Relaxed structures: AgCu3Al12

In AgCu3Al12, one Cu atom in 6 (next to 4 Ag and 8 Al) was replaced by Li, Pd or Au. All runs used one cell of 32 atoms, in which the atoms and the lattice relaxed.

AgCu3Al12 (Fmmm), relaxed in r2SCAN:
{"group": "Fmmm", "cell": {"a": 5.585, "b": 5.59, "c": 30.784}, "sites": [["Ag", "4a", 0, 0, 0], ["Al", "8i", 0, 0, 0.1279], ["Al", "8i", 0, 0, 0.3724], ["Al", "16j", 0.25, 0.25, 0.0607], ["Al", "16j", 0.25, 0.25, 0.1954], ["Cu", "4b", 0, 0, 0.5], ["Cu", "8i", 0, 0, 0.25]]}

AgCu3Al12 (Fmmm), relaxed in r2SCAN+rVV10:
{"group": "Fmmm", "cell": {"a": 5.573, "b": 5.577, "c": 30.735}, "sites": [["Ag", "4a", 0, 0, 0], ["Al", "8i", 0, 0, 0.1279], ["Al", "8i", 0, 0, 0.3724], ["Al", "16j", 0.25, 0.25, 0.0606], ["Al", "16j", 0.25, 0.25, 0.1954], ["Cu", "4b", 0, 0, 0.5], ["Cu", "8i", 0, 0, 0.25]]}

AgCu3Al12 (Fmmm), relaxed in HISS:
{"group": "Fmmm", "cell": {"a": 5.597, "b": 5.601, "c": 31.102}, "sites": [["Ag", "4a", 0, 0, 0], ["Al", "8i", 0, 0, 0.1278], ["Al", "8i", 0, 0, 0.3726], ["Al", "16j", 0.25, 0.25, 0.061], ["Al", "16j", 0.25, 0.25, 0.1951], ["Cu", "4b", 0, 0, 0.5], ["Cu", "8i", 0, 0, 0.2501]]}

AgCu3Al12 (Fmmm), relaxed in HSE06:
{"group": "Fmmm", "cell": {"a": 5.622, "b": 5.625, "c": 31.097}, "sites": [["Ag", "4a", 0, 0, 0], ["Al", "8i", 0, 0, 0.1278], ["Al", "8i", 0, 0, 0.3726], ["Al", "16j", 0.25, 0.25, 0.0608], ["Al", "16j", 0.25, 0.25, 0.1951], ["Cu", "4b", 0, 0, 0.5], ["Cu", "8i", 0, 0, 0.2501]]}

Li substituting for Cu (next to 4 Ag and 8 Al) in AgCu3Al12 (Fmmm), 1 in 6, relaxed in r2SCAN:
{"group": "Cmmm", "cell": {"a": 5.583, "b": 31.034, "c": 5.581}, "sites": [["Ag", "2a", 0, 0, 0], ["Ag", "2c", 0, 0.5, 0.5], ["Al", "4i", 0, 0.1291, 0], ["Al", "4i", 0, 0.372, 0], ["Al", "4j", 0, 0.1283, 0.5], ["Al", "4j", 0, 0.3709, 0.5], ["Al", "16r", 0.2478, 0.0623, 0.252], ["Al", "16r", 0.2493, 0.1958, 0.2504], ["Cu", "2d", 0, 0, 0.5], ["Cu", "4i", 0, 0.2506, 0], ["Cu", "4j", 0, 0.25, 0.5], ["Li", "2b", 0, 0.5, 0]]}

Li substituting for Cu (next to 4 Ag and 8 Al) in AgCu3Al12 (Fmmm), 1 in 6, relaxed in PBEsol (doubtful: it relaxed to a cell whose proportions differ from the given one's by over 8%):
{"group": "Cmmm", "cell": {"a": 5.601, "b": 30.928, "c": 5.607}, "sites": [["Ag", "2a", 0, 0, 0], ["Ag", "2c", 0, 0.5, 0.5], ["Al", "4i", 0, 0.1289, 0], ["Al", "4i", 0, 0.3723, 0], ["Al", "4j", 0, 0.1281, 0.5], ["Al", "4j", 0, 0.3711, 0.5], ["Al", "16r", 0.2477, 0.0616, 0.2521], ["Al", "16r", 0.2493, 0.1961, 0.2504], ["Cu", "2d", 0, 0, 0.5], ["Cu", "4i", 0, 0.2506, 0], ["Cu", "4j", 0, 0.25, 0.5], ["Li", "2b", 0, 0.5, 0]]}

Li substituting for Cu (next to 4 Ag and 8 Al) in AgCu3Al12 (Fmmm), 1 in 6, relaxed in r2SCAN+rVV10:
{"group": "Cmmm", "cell": {"a": 5.571, "b": 30.991, "c": 5.571}, "sites": [["Ag", "2a", 0, 0, 0], ["Ag", "2c", 0, 0.5, 0.5], ["Al", "4i", 0, 0.1291, 0], ["Al", "4i", 0, 0.372, 0], ["Al", "4j", 0, 0.1283, 0.5], ["Al", "4j", 0, 0.3709, 0.5], ["Al", "16r", 0.2479, 0.0623, 0.252], ["Al", "16r", 0.2493, 0.1958, 0.2504], ["Cu", "2d", 0, 0, 0.5], ["Cu", "4i", 0, 0.2505, 0], ["Cu", "4j", 0, 0.25, 0.5], ["Li", "2b", 0, 0.5, 0]]}

Li substituting for Cu (next to 4 Ag and 8 Al) in AgCu3Al12 (Fmmm), 1 in 6, relaxed in HSE06:
{"group": "Cmmm", "cell": {"a": 5.618, "b": 31.35, "c": 5.616}, "sites": [["Ag", "2a", 0, 0, 0], ["Ag", "2c", 0, 0.5, 0.5], ["Al", "4i", 0, 0.1289, 0], ["Al", "4i", 0, 0.3721, 0], ["Al", "4j", 0, 0.1278, 0.5], ["Al", "4j", 0, 0.371, 0.5], ["Al", "16r", 0.2484, 0.0624, 0.2514], ["Al", "16r", 0.2492, 0.1954, 0.2505], ["Cu", "2d", 0, 0, 0.5], ["Cu", "4i", 0, 0.2507, 0], ["Cu", "4j", 0, 0.2499, 0.5], ["Li", "2b", 0, 0.5, 0]]}

Pd substituting for Cu (next to 4 Ag and 8 Al) in AgCu3Al12 (Fmmm), 1 in 6, relaxed in r2SCAN:
{"group": "Cmmm", "cell": {"a": 5.588, "b": 30.895, "c": 5.592}, "sites": [["Ag", "2a", 0, 0, 0], ["Ag", "2c", 0, 0.5, 0.5], ["Al", "4i", 0, 0.1278, 0], ["Al", "4i", 0, 0.3722, 0], ["Al", "4j", 0, 0.1282, 0.5], ["Al", "4j", 0, 0.3723, 0.5], ["Al", "16r", 0.249, 0.0611, 0.2508], ["Al", "16r", 0.2498, 0.3046, 0.2498], ["Cu", "2d", 0, 0, 0.5], ["Cu", "4i", 0, 0.25, 0], ["Cu", "4j", 0, 0.2499, 0.5], ["Pd", "2b", 0, 0.5, 0]]}

Pd substituting for Cu (next to 4 Ag and 8 Al) in AgCu3Al12 (Fmmm), 1 in 6, relaxed in PBEsol (doubtful: it relaxed to a cell whose proportions differ from the given one's by over 8%):
{"group": "Cmmm", "cell": {"a": 5.611, "b": 30.763, "c": 5.614}, "sites": [["Ag", "2a", 0, 0, 0], ["Ag", "2c", 0, 0.5, 0.5], ["Al", "4i", 0, 0.1276, 0], ["Al", "4i", 0, 0.3725, 0], ["Al", "4j", 0, 0.128, 0.5], ["Al", "4j", 0, 0.3725, 0.5], ["Al", "16r", 0.2489, 0.0603, 0.251], ["Al", "16r", 0.2496, 0.3042, 0.2498], ["Cu", "2d", 0, 0, 0.5], ["Cu", "4i", 0, 0.25, 0], ["Cu", "4j", 0, 0.2498, 0.5], ["Pd", "2b", 0, 0.5, 0]]}

Pd substituting for Cu (next to 4 Ag and 8 Al) in AgCu3Al12 (Fmmm), 1 in 6, relaxed in r2SCAN+rVV10:
{"group": "Cmmm", "cell": {"a": 5.578, "b": 30.841, "c": 5.58}, "sites": [["Ag", "2a", 0, 0, 0], ["Ag", "2c", 0, 0.5, 0.5], ["Al", "4i", 0, 0.1278, 0], ["Al", "4i", 0, 0.3723, 0], ["Al", "4j", 0, 0.1281, 0.5], ["Al", "4j", 0, 0.3723, 0.5], ["Al", "16r", 0.249, 0.061, 0.2509], ["Al", "16r", 0.2497, 0.3045, 0.2498], ["Cu", "2d", 0, 0, 0.5], ["Cu", "4i", 0, 0.25, 0], ["Cu", "4j", 0, 0.2499, 0.5], ["Pd", "2b", 0, 0.5, 0]]}

Pd substituting for Cu (next to 4 Ag and 8 Al) in AgCu3Al12 (Fmmm), 1 in 6, relaxed in HSE06:
{"group": "Cmmm", "cell": {"a": 5.619, "b": 31.202, "c": 5.622}, "sites": [["Ag", "2a", 0, 0, 0], ["Ag", "2c", 0, 0.5, 0.5], ["Al", "4i", 0, 0.1273, 0], ["Al", "4i", 0, 0.3727, 0], ["Al", "4j", 0, 0.1277, 0.5], ["Al", "4j", 0, 0.3727, 0.5], ["Al", "16r", 0.2496, 0.305, 0.2497], ["Al", "16r", 0.2497, 0.0607, 0.2502], ["Cu", "2d", 0, 0, 0.5], ["Cu", "4i", 0, 0.2499, 0], ["Cu", "4j", 0, 0.2498, 0.5], ["Pd", "2b", 0, 0.5, 0]]}

Au substituting for Cu (next to 4 Ag and 8 Al) in AgCu3Al12 (Fmmm), 1 in 6, relaxed in r2SCAN:
{"group": "Cmmm", "cell": {"a": 5.614, "b": 30.919, "c": 5.616}, "sites": [["Ag", "2a", 0, 0, 0], ["Ag", "2c", 0, 0.5, 0.5], ["Al", "4i", 0, 0.1285, 0], ["Al", "4i", 0, 0.3719, 0], ["Al", "4j", 0, 0.1296, 0.5], ["Al", "4j", 0, 0.3715, 0.5], ["Al", "16r", 0.2462, 0.0622, 0.2538], ["Al", "16r", 0.2492, 0.304, 0.2493], ["Au", "2b", 0, 0.5, 0], ["Cu", "2d", 0, 0, 0.5], ["Cu", "4i", 0, 0.2497, 0], ["Cu", "4j", 0, 0.25, 0.5]]}

Au substituting for Cu (next to 4 Ag and 8 Al) in AgCu3Al12 (Fmmm), 1 in 6, relaxed in PBEsol (doubtful: it relaxed to a cell whose proportions differ from the given one's by over 8%):
{"group": "Cmmm", "cell": {"a": 5.637, "b": 30.809, "c": 5.634}, "sites": [["Ag", "2a", 0, 0, 0], ["Ag", "2c", 0, 0.5, 0.5], ["Al", "4i", 0, 0.1283, 0], ["Al", "4i", 0, 0.3723, 0], ["Al", "4j", 0, 0.1295, 0.5], ["Al", "4j", 0, 0.3717, 0.5], ["Al", "16r", 0.2458, 0.0614, 0.2541], ["Al", "16r", 0.2491, 0.3037, 0.2493], ["Au", "2b", 0, 0.5, 0], ["Cu", "2d", 0, 0, 0.5], ["Cu", "4i", 0, 0.2497, 0], ["Cu", "4j", 0, 0.2499, 0.5]]}

Au substituting for Cu (next to 4 Ag and 8 Al) in AgCu3Al12 (Fmmm), 1 in 6, relaxed in r2SCAN+rVV10:
{"group": "Cmmm", "cell": {"a": 5.603, "b": 30.858, "c": 5.605}, "sites": [["Ag", "2a", 0, 0, 0], ["Ag", "2c", 0, 0.5, 0.5], ["Al", "4i", 0, 0.1285, 0], ["Al", "4i", 0, 0.3719, 0], ["Al", "4j", 0, 0.1296, 0.5], ["Al", "4j", 0, 0.3715, 0.5], ["Al", "16r", 0.2461, 0.0621, 0.2539], ["Al", "16r", 0.2492, 0.304, 0.2493], ["Au", "2b", 0, 0.5, 0], ["Cu", "2d", 0, 0, 0.5], ["Cu", "4i", 0, 0.2497, 0], ["Cu", "4j", 0, 0.2499, 0.5]]}

Au substituting for Cu (next to 4 Ag and 8 Al) in AgCu3Al12 (Fmmm), 1 in 6, relaxed in HISS:
{"group": "Cmmm", "cell": {"a": 5.628, "b": 31.166, "c": 5.627}, "sites": [["Ag", "2a", 0, 0, 0], ["Ag", "2c", 0, 0.5, 0.5], ["Al", "4i", 0, 0.1282, 0], ["Al", "4i", 0, 0.3723, 0], ["Al", "4j", 0, 0.1295, 0.5], ["Al", "4j", 0, 0.3718, 0.5], ["Al", "16r", 0.2467, 0.0622, 0.2533], ["Al", "16r", 0.2489, 0.3045, 0.2491], ["Au", "2b", 0, 0.5, 0], ["Cu", "2d", 0, 0, 0.5], ["Cu", "4i", 0, 0.2496, 0], ["Cu", "4j", 0, 0.2499, 0.5]]}

Au substituting for Cu (next to 4 Ag and 8 Al) in AgCu3Al12 (Fmmm), 1 in 6, relaxed in HSE06:
{"group": "Cmmm", "cell": {"a": 5.651, "b": 31.194, "c": 5.65}, "sites": [["Ag", "2a", 0, 0, 0], ["Ag", "2c", 0, 0.5, 0.5], ["Al", "4i", 0, 0.1282, 0], ["Al", "4i", 0, 0.3724, 0], ["Al", "4j", 0, 0.1294, 0.5], ["Al", "4j", 0, 0.3719, 0.5], ["Al", "16r", 0.2465, 0.062, 0.2534], ["Al", "16r", 0.2489, 0.3045, 0.2491], ["Au", "2b", 0, 0.5, 0], ["Cu", "2d", 0, 0, 0.5], ["Cu", "4i", 0, 0.2496, 0], ["Cu", "4j", 0, 0.2499, 0.5]]}
